Computed properties of Ta2C3 (Pnma)

This crystal was modelled from Ta2N3 (Pnma) by replacing N by C.

Method
We optimised the atoms and lattice with plane-wave PBEsol in VASP, keeping the symmetry. For comparison we relaxed it with the machine-learned potential PET-OMAD-S.

Computing times, on virtual CPUs of a shared server
Method | k-points | One run
PBEsol (VASP) | 4×10×4 | 3.8 min on 4 CPUs
LAK (VASP) | 4×10×4 | 3.8 min on 12 CPUs
PET-OMAD-S | n/a | under 1 s on 1 CPU
One run is the wall time to compute the 20-atom cell from scratch, at fixed geometry with those k-points, plus any analysis of its bands, orbitals and charges, which differs between methods.

The cell's proportions changed by 24% as it relaxed. The density of states is a broadened average over interpolated bands, and can be 20% or more from the value at the Fermi level itself. The formation energy's elemental references include diamond-cubic C.

Properties
Property | PBEsol | PET-OMAD-S
Formation energy (eV/atom) | −0.148 | −0.196
Volume per atom (Å³) | 10.68 | 10.64
Bulk modulus (GPa) | n/a | 244
Density of states within 0.4 eV of E_F (states/eV per atom) | 0.23 | n/a

It has no band gap in PBEsol, and the states at the Fermi level are mainly Ta d and C p.

Stability
At 0 K, PET-OMAD-S finds no imaginary vibration in a supercell of 80 atoms.

Structure
{"space_group": "Pnma (No. 62)", "abc_angstrom": [9.301, 3.085, 7.447], "angles": [90, 90, 90], "sites": [["C", "4c", 0.4649, 0.25, 0.3352], ["C", "4c", 0.1603, 0.25, 0.5139], ["C", "4c", 0.2468, 0.25, 0.669], ["Ta", "4c", 0.0633, 0.75, 0.3162], ["Ta", "4c", 0.1539, 0.25, 0.9766]]}